ScAuH2F2 (R3m)

This crystal was modelled from LuAgH2F2 (R3m; itself made from CaF2 by substitution) by replacing Ag by Au, then replacing Lu by Sc.

Structure relaxed by PBE+D3(BJ) in the program VASP.

Computing times, on virtual CPUs of a shared server
Method | k-points | One run
PBE+D3(BJ) (VASP) | 8×8×8 | 49 s on 2 CPUs
r2SCAN+rVV10 (VASP) | 8×8×8 | 5.6 min on 1 CPU
One run is the wall time to compute the 6-atom cell from scratch, at fixed geometry with those k-points, plus any analysis of its bands, orbitals and charges, which differs between methods.

A machine-learned potential finds that this structure, once disturbed, distorts and gains at least 110 meV per atom.

Property | PBE+D3(BJ)
Volume per atom (Å³) | 13.53

It has no band gap in PBE+D3(BJ).

{"space_group": "R3m (No. 160, hexagonal axes)", "abc_angstrom": [3.303, 3.303, 25.78], "angles": [90, 90, 120], "sites": [["H", "3a", 0, 0, 0.1392], ["H", "3a", 0, 0, 0.636], ["F", "3a", 0, 0, 0.3554], ["F", "3a", 0, 0, 0.9119], ["Au", "3a", 0, 0, 0.4745], ["Sc", "3a", 0, 0, 0.9829]]}

Sc has 4 F at 1.83 to 2.16 and 3 H at 1.94 Å.